Relaxed structures: GeSnO4

In GeSnO4, every Sn atom was replaced by Si or Ti. Each began in the structure of GeSnO4, and the atoms and the lattice relaxed within its symmetry.

GeTiO4 (P-4m2), unstable to distortion according to a learned potential, relaxed in PBEsol (VASP):
{"group": "P-4m2", "cell": {"a": 3.298, "c": 5.353}, "sites": [["Ge", "1c", 0.5, 0.5, 0.5], ["O", "2g", 0, 0.5, 0.1585], ["O", "2g", 0, 0.5, 0.657], ["Ti", "1a", 0, 0, 0]]}

GeTiO4 (P-4m2), held on the lattice of GeSnO4, relaxed in PBEsol (VASP):
{"group": "P-4m2", "cell": {"a": 3.389, "c": 5.56}, "sites": [["Ge", "1c", 0.5, 0.5, 0.5], ["O", "2g", 0, 0.5, 0.1459], ["O", "2g", 0, 0.5, 0.6475], ["Ti", "1a", 0, 0, 0]]}
